Computed properties of Na2Pb2Cl3I3 (P-4m2)

This crystal was built from Cs2Pb2Cl3I3 (P-4m2; itself made from CsPbI3 by substitution) by replacing Cs by K, then replacing K by Na.

VASP relaxed the cell in PBE, with PBE PAW potentials (Na_pv, Cl, I, Pb_d), a 450 eV cutoff, Gaussian smearing of 0.02 eV. That geometry also served for the hybrid HSE06@PBE (GPAW). A copy was also relaxed with the machine-learned potential SevenNet-l3i5.

Computing times, on virtual CPUs of a shared server
Method | k-points | One run
PBE (VASP) | 5×5×2 | not given
LAK (VASP) | 5×5×2 | not given
HSE06@PBE (GPAW) | 3×3×1 | 46 s on 4 CPUs
SevenNet-l3i5 | n/a | under 1 s on 1 CPU
One run is the wall time to compute the 10-atom cell from scratch, at fixed geometry with those k-points, plus any analysis of its bands, orbitals and charges, which differs between methods.

A machine-learned potential finds that this structure, once disturbed, distorts and gains at least 179 meV per atom. The HSE06@PBE k-mesh misses a band edge, which was reached by a step of 0.24 eV along the PBE bands. Spin-orbit coupling is left out of the properties listed below, though the crystal holds I and Pb. The formation energy's elemental references include the I2 molecule. A review of the runs doubts the band gap from HSE06@PBE (GPAW), as the step to a band edge, which was taken from another method's bands, may not hold here.

data_Na2Pb2Cl3I3
_symmetry_space_group_name_H-M 'P-4m2'
_symmetry_Int_Tables_number 115
_cell_length_a 5.817
_cell_length_b 5.817
_cell_length_c 12.624
_cell_angle_alpha 90
_cell_angle_beta 90
_cell_angle_gamma 90
loop_
_atom_site_label
_atom_site_fract_x
_atom_site_fract_y
_atom_site_fract_z
Cl1 0.5 0 0.3335
Cl2 0 0 0.5
I1 0 0.5 0.1977
I2 0 0 0
Na1 0.5 0.5 0
Na2 0.5 0.5 0.5
Pb1 0 0 0.2796

Property | Method and value
Band gap (eV) | PBE gives 2.00, HSE06@PBE gives 2.69
Formation energy (eV/atom) | PBE gives −1.001, SevenNet-l3i5 gives −1.011
Volume per atom (Å³) | PBE gives 42.71, SevenNet-l3i5 gives 42.13
Harmonic-mean hole mass (m_e) | PBE gives 0.66

In PBE the gap is indirect; the valence edge is mainly I p; the conduction edge is mainly Pb p.

At 0 K, PBE finds it unstable, with imaginary vibration at the zone centre (down to 89i cm⁻¹).